Relaxed structures: Fe3NiS6

In Fe3NiS6, every Ni atom was replaced by Cr, Mn or Co. Each began in the structure of Fe3NiS6, and the atoms and the lattice relaxed within its symmetry.

Fe3NiS6 (R-3), spin-polarized, unstable to distortion according to a learned potential, relaxed in PBEsol (Quantum ESPRESSO):
{"group": "R-3", "cell": {"a": 5.695, "c": 15.018}, "sites": [["Fe", "3b", 0, 0, 0.5], ["Fe", "6c", 0, 0, 0.179], ["Ni", "3a", 0, 0, 0], ["S", "18f", 0.0016, 0.663, 0.7538]]}

Fe3NiS6 (R-3), spin-polarized, unstable to distortion according to a learned potential, relaxed in N12 (VASP) (doubtful):
{"group": "R-3", "cell": {"a": 5.667, "c": 15.086}, "sites": [["Fe", "3b", 0, 0, 0.5], ["Fe", "6c", 0, 0, 0.1797], ["Ni", "3a", 0, 0, 0], ["S", "18f", 0.0054, 0.6609, 0.7558]]}

Fe3CoS6 (R-3), spin-polarized, unstable to distortion according to a learned potential, relaxed in N12 (VASP):
{"group": "R-3", "cell": {"a": 5.672, "c": 14.719}, "sites": [["Co", "3a", 0, 0, 0], ["Fe", "3b", 0, 0, 0.5], ["Fe", "6c", 0, 0, 0.1791], ["S", "18f", 0.0057, 0.6782, 0.0874]]}
